Relaxed structures: TiMoN2

In TiMoN2, one Mo atom in 8 (site 1 of 2) was replaced by Sb or Bi. All runs used one cell of 32 atoms, in which the atoms and the lattice relaxed.

Sb substituting for Mo (site 1 of 2) in TiMoN2 (P3m1), 1 in 8, relaxed in PBEsol (VASP):
{"group": "P3m1", "cell": {"a": 5.76, "c": 11.029}, "sites": [["Mo", "1a", 0, 0, 0.9939], ["Mo", "3d", 0.0194, 0.5097, 0.9944], ["Mo", "3d", 0.5014, 0.0028, 0.2527], ["N", "1b", "1/3", "2/3", 0.1338], ["N", "1b", "1/3", "2/3", 0.3727], ["N", "1c", "2/3", "1/3", 0.6232], ["N", "1c", "2/3", "1/3", 0.874], ["N", "3d", 0.1664, 0.3328, 0.6242], ["N", "3d", 0.1672, 0.3343, 0.8676], ["N", "3d", 0.3445, 0.1723, 0.117], ["N", "3d", 0.3488, 0.1744, 0.3898], ["Sb", "1a", 0, 0, 0.257], ["Ti", "1a", 0, 0, 0.509], ["Ti", "1a", 0, 0, 0.7478], ["Ti", "3d", 0.5005, 0.001, 0.5042], ["Ti", "3d", 0.5012, 0.0025, 0.7463]]}

Bi substituting for Mo (site 1 of 2) in TiMoN2 (P3m1), 1 in 8, relaxed in PBEsol (VASP):
32
Lattice="2.8989 -5.0213 0.0007 -5.7968 0.0006 0.0001 0.0002 0.0017 -11.0493" pbc="T T T"
Mo -2.919 -4.959 -10.959
Mo -4.253 -2.478 -10.967
Mo -1.566 -2.473 -10.966
Mo -2.907 -0.106 -10.967
N -0.011 -3.352 -9.635
N -4.362 -0.833 -9.579
N -1.462 -0.835 -9.573
N -2.91 -3.329 -9.546
Ti 2.886 -5.018 -8.252
Ti -0.014 -5.004 -8.241
Ti -1.445 -2.509 -8.239
Ti 1.419 -2.509 -8.24
N -2.911 -3.344 -6.889
N -0.013 -3.343 -6.884
N -4.364 -0.829 -6.895
N -1.459 -0.829 -6.894
Ti -0.013 -5 -5.574
Ti 2.885 -5.013 -5.633
Ti -1.451 -2.511 -5.573
Ti 1.425 -2.512 -5.574
N -1.369 -4.124 -4.354
N 1.344 -4.124 -4.355
N -0.013 -1.779 -4.356
N -2.912 -1.667 -4.1
Mo -0.014 -4.988 -2.779
Mo -1.438 -2.516 -2.784
Mo 1.411 -2.516 -2.784
Bi -0.013 -0.001 -2.816
N -2.911 -1.675 -1.473
N -1.376 -4.134 -1.222
N 1.346 -4.132 -1.229
N -0.012 -1.747 -1.195
